Relaxed structures: InAlP2

In InAlP2 at 2 GPa, every In atom was replaced by Ga or Sb. Each began in the structure of InAlP2, and the atoms and the lattice relaxed at 2 GPa within its symmetry.

InAlP2 (P-4m2), at 2 GPa, relaxed in SCAN (VASP):
{"group": "P-4m2", "cell": {"a": 3.968, "c": 5.643}, "sites": [["Al", "1b", 0.5, 0.5, 0], ["In", "1d", 0, 0, 0.5], ["P", "2g", 0, 0.5, 0.2275]]}

GaAlP2 (P-4m2), at 2 GPa, relaxed in r2SCAN (VASP):
{"group": "P-4m2", "cell": {"a": 3.836, "c": 5.419}, "sites": [["Al", "1b", 0.5, 0.5, 0], ["Ga", "1d", 0, 0, 0.5], ["P", "2g", 0, 0.5, 0.2496]]}

GaAlP2 (P-4m2), at 2 GPa, relaxed in PBEsol (VASP):
{"group": "P-4m2", "cell": {"a": 3.83, "c": 5.412}, "sites": [["Al", "1b", 0.5, 0.5, 0], ["Ga", "1d", 0, 0, 0.5], ["P", "2g", 0, 0.5, 0.2505]]}

GaAlP2 (P-4m2), at 2 GPa, relaxed in SCAN (VASP):
{"group": "P-4m2", "cell": {"a": 3.833, "c": 5.424}, "sites": [["Al", "1b", 0.5, 0.5, 0], ["Ga", "1d", 0, 0, 0.5], ["P", "2g", 0, 0.5, 0.2492]]}

SbAlP2 (P-4m2), at 2 GPa, relaxed in r2SCAN (VASP):
{"group": "P-4m2", "cell": {"a": 3.919, "c": 6.26}, "sites": [["Al", "1b", 0.5, 0.5, 0], ["P", "2g", 0, 0.5, 0.2065], ["Sb", "1d", 0, 0, 0.5]]}

SbAlP2 (P-4m2), at 2 GPa, relaxed in PBEsol (VASP):
{"group": "P-4m2", "cell": {"a": 3.89, "c": 6.255}, "sites": [["Al", "1b", 0.5, 0.5, 0], ["P", "2g", 0, 0.5, 0.2091], ["Sb", "1d", 0, 0, 0.5]]}

SbAlP2 (P-4m2), at 2 GPa, relaxed in SCAN (VASP):
{"group": "P-4m2", "cell": {"a": 3.94, "c": 6.207}, "sites": [["Al", "1b", 0.5, 0.5, 0], ["P", "2g", 0, 0.5, 0.2053], ["Sb", "1d", 0, 0, 0.5]]}
